Relaxed structures: VNiSi

In VNiSi, every V atom was replaced by Mo or Ta. Each began in the structure of VNiSi, and the atoms and the lattice relaxed within its symmetry.

MoNiSi (F-43m), spin-polarized, relaxed in PBEsol (VASP):
{"group": "F-43m", "cell": {"a": 5.541}, "sites": [["Mo", "4c", 0.25, 0.25, 0.25], ["Ni", "4a", 0, 0, 0], ["Si", "4d", 0.25, 0.25, 0.75]]}

TaNiSi (F-43m), relaxed in PBEsol (VASP):
{"group": "F-43m", "cell": {"a": 5.611}, "sites": [["Ni", "4a", 0, 0, 0], ["Si", "4d", 0.25, 0.25, 0.75], ["Ta", "4c", 0.25, 0.25, 0.25]]}

TaNiSi (F-43m), held on the lattice of VNiSi, spin-polarized, relaxed in PBEsol (VASP):
{"group": "F-43m", "cell": {"a": 5.42}, "sites": [["Ni", "4a", 0, 0, 0], ["Si", "4d", 0.25, 0.25, 0.75], ["Ta", "4c", 0.25, 0.25, 0.25]]}

TaNiSi (F-43m), held on the lattice of VNiSi, spin-polarized, relaxed in PBE (SIESTA):
{"group": "F-43m", "cell": {"a": 5.485}, "sites": [["Ni", "4a", 0, 0, 0], ["Si", "4d", 0.25, 0.25, 0.75], ["Ta", "4c", 0.25, 0.25, 0.25]]}
